Relaxed structures: HfVS2Se2

Sheets with different numbers of (100) layers were taken from layered HfVS2Se2, stacked as in the bulk. Indices refer to the conventional cell of the ordered crystal (Pm). On the hexagonal axes of the simpler crystal in which V and Hf aren't told apart, (100) is of the type {0001}. Each sheet stands free in vacuum, and its atoms and in-plane lattice relaxed.

HfVS2Se2 (Pm), spin-polarized, relaxed in rVV10:
{"group": "Pm", "cell": {"a": 5.966, "b": 3.554, "c": 6.175, "beta": 90.05}, "sites": [["Hf", "1b", 0.0204, 0.5, 0.5004], ["S", "1a", 0.2535, 0, 0.6801], ["S", "1b", 0.2381, 0.5, 0.1486], ["Se", "1a", 0.7339, 0, 0.3226], ["Se", "1b", 0.7433, 0.5, 0.8446], ["V", "1a", 0.0108, 0, 0.0037]]}

A sheet of HfVS2Se2 (Pm), 1 layer, spin-polarized, relaxed in r2SCAN+D3(BJ):
6
Lattice="3.5249 0 0 0 6.1083 0 0 0 16.1002" pbc="T T F"
Se 0 4.118 6.522
Se 1.762 0.943 6.577
Hf 1.762 3.055 8.203
V 0 6.097 8.154
S 1.762 5.199 9.488
S 0 1.966 9.58

A sheet of HfVS2Se2 (Pm), 1 layer, spin-polarized, relaxed in rVV10:
6
Lattice="3.5513 0 0 0 6.1676 0 0 0 16.1002" pbc="T T F"
Se 1.776 0.96 6.55
Se 0 4.172 6.497
V 0 6.142 8.148
Hf 1.776 3.081 8.221
S 1.776 5.256 9.506
S 0 1.976 9.602

A sheet of HfVS2Se2 (Pm), 2 layers, spin-polarized, relaxed in r2SCAN+D3(BJ):
12
Lattice="3.5215 0 0 0 6.1047 0 0 0 22.0659" pbc="T T F"
Se 0 4.117 6.513
Se 1.761 0.935 6.57
Hf 1.761 3.05 8.181
V 0 6.095 8.159
S 1.761 5.192 9.48
S 0 1.964 9.569
Se 0 4.123 12.5
Se 1.761 0.952 12.556
V 0 6.097 14.116
Hf 1.761 3.063 14.183
S 1.761 5.205 15.464
S 0 1.97 15.555

A sheet of HfVS2Se2 (Pm), 2 layers, spin-polarized, relaxed in rVV10:
12
Lattice="3.5514 0 0 0 6.1705 0 0 0 22.0659" pbc="T T F"
Se 1.776 0.956 6.542
Se 0 4.182 6.486
Hf 1.776 3.087 8.19
V 0 6.16 8.159
S 1.776 5.258 9.499
S 0 1.984 9.59
Se 1.776 0.968 12.529
Se 0 4.174 12.475
V 0 6.134 14.102
Hf 1.776 3.084 14.21
S 1.776 5.263 15.482
S 0 1.974 15.579
